Magnetic moments of KNa2NiF5 (P4/mbm)

The starting structure is that of RbK2PdF5 (P4/mbm), with Pd replaced by Ni, K replaced by Na, and Rb replaced by K.

Method
VASP relaxed the atoms and the lattice in PBE+U, with PBE PAW potentials (F, Na_pv, K_sv, Ni_pv), a 520 eV cutoff, Gaussian smearing of 0.05 eV, U = 6.2 eV on Ni d and 4×4×4 k-points along the computed cell's own vectors. r2SCAN was run once at that geometry, with no U, from the same starting spins. The spins are collinear and spin–orbit coupling is left out, so no moment has an orbital part. An atom's moment is the part within a sphere round it, so the atoms' moments needn't add up to the cell's. In a test, such moments on V to Ni lay typically 0.2 to 0.4 μB from measured ordered moments. In a test, a search of spin orders like the one below ended with antiparallel spins for three in four known antiferromagnets, and with parallel ones for seven in eight ferromagnets.

Computing times, on virtual CPUs of a shared Intel Xeon server
Method | k-points | Work | Runs | Total CPU time
PBE+U (VASP) | 4×4×4 | 1 cell of 18 atoms, relaxed | 3 | 70 min
r2SCAN (VASP) | 4×4×4 | 1 cell of 18 atoms, fixed geometry | 1 | 1.8 h
A total includes any relaxation, mostly from another method's geometry, and further runs for band edges, spin states, other properties or references, whose cells and meshes can differ.

A machine-learned potential finds that the relaxed structure, once disturbed, distorts and gains about 55 meV per atom or more. The PBE+U formation energy is against the pure elements, each relaxed by the same method but with no U on Ni. It includes the fitted corrections of Wang et al. (2021) that the Materials Project uses: −0.462 eV for each F and −2.541 eV for each Ni. In a test on known compounds, such values lay typically 0.05 eV per atom from measured enthalpies, and over 0.18 in one case of ten. It doesn't show whether the crystal is stable against other compounds.

Structure
The crystal is tetragonal, P4/mbm (No. 127), with a = 6.633 Å, c = 5.903 Å. These and the sites are of the conventional cell, and the computed one has 18 atoms.

Element | Site | Position | Spin moment in PBE+U (μB) | Spin moment in r2SCAN (μB)
F | 8k | 0.3588, 0.1412, 0.2268 | 0.06 | 0.04
F | 2b | 0, 0, 1/2 | 0.00 | 0.00
Na | 4h | 0.1844, 0.3156, 1/2 | 0.00 | 0.00
K | 2a | 0, 0, 0 | 0.00 | 0.00
Ni | 2d | 0, 1/2, 0 | 1.78 | 1.72

Results
Net spin moment of the 18-atom cell: PBE+U gives 4.00 μB, r2SCAN gives 4.00 μB
Formation energy: PBE+U gives −2.572 eV/atom
Volume: PBE+U gives 14.43 Å³ per atom

In PBE+U the state given has parallel spins, and a gap at the computed k-points. Its spins started with sizes of 3 μB on Ni. The crystal was first relaxed from a start with parallel spins, and one other pattern of signs was then tried at that geometry. The first state is the one given. The other had antiparallel spins that cancel, and lay within 1 meV per atom of Ni of it, above or below. So small a difference leaves the true order open. The relaxation kept the symmetry of the atoms and their starting spins. Any distortions of under 0.02 Å were then averaged out.